Relaxed structures: BN

Films of BN with (110) faces were cut to different thicknesses. Each has the bulk's composition, and bare surfaces. The in-plane lattice was held at the bulk's, and all atoms relaxed.

The (110) surface of BN (F-43m), 6.4 Å film, relaxed in PBE (VASP):
10
Lattice="3.6256 0 0 0 2.5637 0 0 0 18.1273" pbc="T T F"
N 0.988 0 6.5
B 1.651 1.282 6.716
B 0.02 0 7.73
N 2.763 1.282 7.753
N 0.925 0 9.064
B 1.828 1.282 9.064
B 0.02 0 10.397
N 2.763 1.282 10.375
B 1.651 1.282 11.411
N 0.988 0 11.628

The (110) surface of BN (F-43m), 7.7 Å film, relaxed in PBE (VASP):
12
Lattice="3.6256 0 0 0 2.5637 0 0 0 19.4092" pbc="T T F"
N 0.984 0 6.505
B 1.648 1.282 6.72
B 0.012 0 7.723
N 2.759 1.282 7.748
N 0.927 0 9.068
B 1.829 1.282 9.08
B 0.016 0 10.329
N 2.739 1.282 10.341
N 0.946 0 11.661
B 1.825 1.282 11.686
B 3.461 0 12.689
N 2.796 1.282 12.904
